Relaxed structures: Nb2VSn

Films of Nb2VSn with (010) faces were cut to different thicknesses. Each has the bulk's composition, and bare surfaces. Indices refer to the conventional cell of the ordered crystal (Ama2). On the cubic axes of the simpler crystal in which V and Nb aren't told apart, (010) is of the type {110}. The in-plane lattice was held at the bulk's, and all atoms relaxed.

The (010) surface of Nb2VSn (Ama2), 3.7 Å film, relaxed in PBE:
8
Lattice="7.4564 0 0 0 5.1933 0 0 0 16.5011" pbc="T T F"
Sn 5.465 1.298 6.358
V 4.859 3.895 7.398
Nb 2.858 1.298 7.746
Nb 7.323 0 8.251
Nb 7.323 2.597 8.251
Nb 2.858 3.895 8.755
V 4.859 1.298 9.103
Sn 5.465 3.895 10.143

The (010) surface of Nb2VSn (Ama2), 7.3 Å film, relaxed in PBE:
16
Lattice="7.4564 0 0 0 5.1933 0 0 0 20.1679" pbc="T T F"
Sn 5.543 1.298 6.445
Nb 2.824 1.298 7.445
V 4.885 3.895 7.432
Nb 7.413 2.612 8.281
Nb 7.413 5.178 8.281
Nb 2.857 3.895 8.957
V 4.523 1.298 9.136
Sn 1.825 1.298 10.097
Sn 5.553 3.895 10.071
V 0.794 3.895 11.032
Nb 6.585 1.298 11.211
Nb 3.685 0.016 11.887
Nb 3.685 2.581 11.887
V 1.157 1.298 12.736
Nb 6.552 3.895 12.723
Sn 1.815 3.895 13.723

The (010) surface of Nb2VSn (Ama2), 11.0 Å film, relaxed in PBE:
24
Lattice="7.4564 0 0 0 5.1933 0 0 0 23.8348" pbc="T T F"
Sn 5.562 1.298 6.47
V 4.912 3.895 7.422
Nb 2.832 1.298 7.48
Nb 0.003 2.623 8.295
Nb 0.003 5.167 8.295
Nb 2.853 3.895 8.979
V 4.52 1.298 9.142
Sn 5.554 3.895 10.077
Sn 1.828 1.298 10.187
Nb 6.54 1.298 11.015
V 0.824 3.895 10.951
Nb 3.717 0 11.917
Nb 3.717 2.597 11.917
Nb 6.54 3.895 12.82
V 0.824 1.298 12.883
Sn 1.828 3.895 13.648
Sn 5.554 1.298 13.757
V 4.52 3.895 14.693
Nb 2.853 1.298 14.856
Nb 0.003 0.026 15.539
Nb 0.003 2.57 15.539
V 4.912 1.298 16.413
Nb 2.832 3.895 16.355
Sn 5.562 3.895 17.365
